Relaxed structures: MgHg3S3Te

In MgHg3S3Te, every Hg atom was replaced by Zn or Cd. Each began in the structure of MgHg3S3Te, and the atoms and the lattice relaxed within its symmetry.

MgHg3S3Te (Pmn21), relaxed in HSE06:
{"group": "Pmn2_1", "cell": {"a": 8.489, "b": 7.4, "c": 6.952}, "sites": [["Hg", "2a", 0, 0.8463, 0.0038], ["Hg", "4b", 0.2382, 0.344, 0.0338], ["Mg", "2a", 0, 0.208, 0.5371], ["S", "2a", 0, 0.179, 0.8891], ["S", "4b", 0.2472, 0.3315, 0.405], ["Te", "2a", 0, 0.8502, 0.406]]}

MgHg3S3Te (Pmn21), relaxed in r2SCAN+D4:
{"group": "Pmn2_1", "cell": {"a": 8.45, "b": 7.377, "c": 6.938}, "sites": [["Hg", "2a", 0, 0.8494, 0.0035], ["Hg", "4b", 0.2383, 0.3453, 0.0351], ["Mg", "2a", 0, 0.2085, 0.5365], ["S", "2a", 0, 0.1808, 0.8869], ["S", "4b", 0.2472, 0.3305, 0.4053], ["Te", "2a", 0, 0.8511, 0.4059]]}

MgZn3S3Te (Pmn21), relaxed in PBEsol:
{"group": "Pmn2_1", "cell": {"a": 7.978, "b": 6.799, "c": 6.499}, "sites": [["Mg", "2a", 0, 0.2076, 0.5393], ["S", "2a", 0, 0.1756, 0.9156], ["S", "4b", 0.2381, 0.6611, 0.8955], ["Te", "2a", 0, 0.8261, 0.3969], ["Zn", "2a", 0, 0.8388, 0.9957], ["Zn", "4b", 0.2324, 0.3464, 0.0376]]}

MgZn3S3Te (Pmn21), relaxed in r2SCAN:
{"group": "Pmn2_1", "cell": {"a": 8.012, "b": 6.853, "c": 6.537}, "sites": [["Mg", "2a", 0, 0.2062, 0.539], ["S", "2a", 0, 0.1756, 0.9138], ["S", "4b", 0.2395, 0.661, 0.8962], ["Te", "2a", 0, 0.8274, 0.3973], ["Zn", "2a", 0, 0.8385, 0.996], ["Zn", "4b", 0.2326, 0.3461, 0.0375]]}

MgZn3S3Te (Pmn21), relaxed in r2SCAN+D4:
{"group": "Pmn2_1", "cell": {"a": 7.982, "b": 6.824, "c": 6.514}, "sites": [["Mg", "2a", 0, 0.2066, 0.5391], ["S", "2a", 0, 0.1757, 0.9136], ["S", "4b", 0.2394, 0.6611, 0.8962], ["Te", "2a", 0, 0.8277, 0.3973], ["Zn", "2a", 0, 0.8388, 0.9959], ["Zn", "4b", 0.2326, 0.3461, 0.0377]]}

MgCd3S3Te (Pmn21), relaxed in PBEsol (doubtful: two programs disagree under PBEsol):
{"group": "Pmn2_1", "cell": {"a": 8.414, "b": 7.298, "c": 6.851}, "sites": [["Cd", "2a", 0, 0.8443, 0.9955], ["Cd", "4b", 0.2353, 0.3445, 0.0365], ["Mg", "2a", 0, 0.2042, 0.5368], ["S", "2a", 0, 0.1789, 0.8932], ["S", "4b", 0.2485, 0.3322, 0.4057], ["Te", "2a", 0, 0.8452, 0.4037]]}

MgCd3S3Te (Pmn21), relaxed in r2SCAN (doubtful: two programs disagree under PBEsol):
{"group": "Pmn2_1", "cell": {"a": 8.467, "b": 7.373, "c": 6.902}, "sites": [["Cd", "2a", 0, 0.8448, 0.9947], ["Cd", "4b", 0.2354, 0.3445, 0.0368], ["Mg", "2a", 0, 0.2029, 0.5366], ["S", "2a", 0, 0.1794, 0.8909], ["S", "4b", 0.2467, 0.3321, 0.4069], ["Te", "2a", 0, 0.8466, 0.404]]}

MgCd3S3Te (Pmn21), relaxed in r2SCAN+D4:
{"group": "Pmn2_1", "cell": {"a": 8.434, "b": 7.343, "c": 6.877}, "sites": [["Cd", "2a", 0, 0.8451, 0.9945], ["Cd", "4b", 0.2354, 0.3445, 0.037], ["Mg", "2a", 0, 0.2031, 0.5366], ["S", "2a", 0, 0.1796, 0.8906], ["S", "4b", 0.2468, 0.3319, 0.407], ["Te", "2a", 0, 0.8469, 0.4038]]}

MgCd3S3Te (Pmn21), held on the lattice of MgHg3S3Te, relaxed in HSE06:
{"group": "Pmn2_1", "cell": {"a": 8.49, "b": 7.4, "c": 6.952}, "sites": [["Cd", "2a", 0, 0.8442, 0.9961], ["Cd", "4b", 0.2355, 0.344, 0.0366], ["Mg", "2a", 0, 0.2027, 0.5371], ["S", "2a", 0, 0.1788, 0.8911], ["S", "4b", 0.2467, 0.3326, 0.4062], ["Te", "2a", 0, 0.8467, 0.4037]]}

MgCd3S3Te (Pmn21), held on the lattice of MgHg3S3Te, relaxed in PBEsol:
{"group": "Pmn2_1", "cell": {"a": 8.44, "b": 7.338, "c": 6.905}, "sites": [["Cd", "2a", 0, 0.8439, 0.9962], ["Cd", "4b", 0.2353, 0.3445, 0.0367], ["Mg", "2a", 0, 0.2038, 0.5373], ["S", "2a", 0, 0.1784, 0.8933], ["S", "4b", 0.2484, 0.3328, 0.4051], ["Te", "2a", 0, 0.8451, 0.4032]]}

MgCd3S3Te (Pmn21), held on the lattice of MgHg3S3Te, relaxed in r2SCAN:
{"group": "Pmn2_1", "cell": {"a": 8.487, "b": 7.408, "c": 6.961}, "sites": [["Cd", "2a", 0, 0.8445, 0.9957], ["Cd", "4b", 0.2354, 0.3444, 0.0371], ["Mg", "2a", 0, 0.2028, 0.5372], ["S", "2a", 0, 0.179, 0.8907], ["S", "4b", 0.2467, 0.3326, 0.4062], ["Te", "2a", 0, 0.8466, 0.4034]]}

MgCd3S3Te (Pmn21), held on the lattice of MgHg3S3Te, relaxed in r2SCAN+D4:
{"group": "Pmn2_1", "cell": {"a": 8.45, "b": 7.377, "c": 6.938}, "sites": [["Cd", "2a", 0, 0.8448, 0.9954], ["Cd", "4b", 0.2354, 0.3444, 0.0374], ["Mg", "2a", 0, 0.2029, 0.5372], ["S", "2a", 0, 0.1791, 0.8904], ["S", "4b", 0.2467, 0.3326, 0.4063], ["Te", "2a", 0, 0.8469, 0.4032]]}
